Relaxed structures: Mn

In pure Mn, every Mn atom was replaced by Cr, Fe or Co. Each began in the structure of Mn, and the atoms and the lattice relaxed within its symmetry.

Mn (I-43m), spin-polarized, relaxed in PBE (Quantum ESPRESSO) (doubtful):
{"group": "I-43m", "cell": {"a": 8.645}, "sites": [["Mn", "2a", 0, 0, 0], ["Mn", "8c", 0.1844, 0.1844, 0.8156], ["Mn", "24g", 0.033, 0.3559, 0.3559], ["Mn", "24g", 0.0887, 0.0887, 0.2837]]}

Cr (I-43m), spin-polarized, relaxed in PBE (Quantum ESPRESSO):
{"group": "I-43m", "cell": {"a": 8.832}, "sites": [["Cr", "2a", 0, 0, 0], ["Cr", "8c", 0.1838, 0.1838, 0.8162], ["Cr", "24g", 0.0423, 0.3606, 0.3606], ["Cr", "24g", 0.0933, 0.0933, 0.285]]}

Fe (I-43m), spin-polarized, relaxed in PBE (Quantum ESPRESSO) (doubtful):
{"group": "I-43m", "cell": {"a": 8.87}, "sites": [["Fe", "2a", 0, 0, 0], ["Fe", "8c", 0.1825, 0.1825, 0.8175], ["Fe", "24g", 0.0399, 0.36, 0.36], ["Fe", "24g", 0.0922, 0.0922, 0.2807]]}

Co (I-43m), spin-polarized, relaxed in PBE (Quantum ESPRESSO):
{"group": "I-43m", "cell": {"a": 8.633}, "sites": [["Co", "2a", 0, 0, 0], ["Co", "8c", 0.1793, 0.1793, 0.8207], ["Co", "24g", 0.041, 0.3582, 0.3582], ["Co", "24g", 0.0911, 0.0911, 0.2818]]}
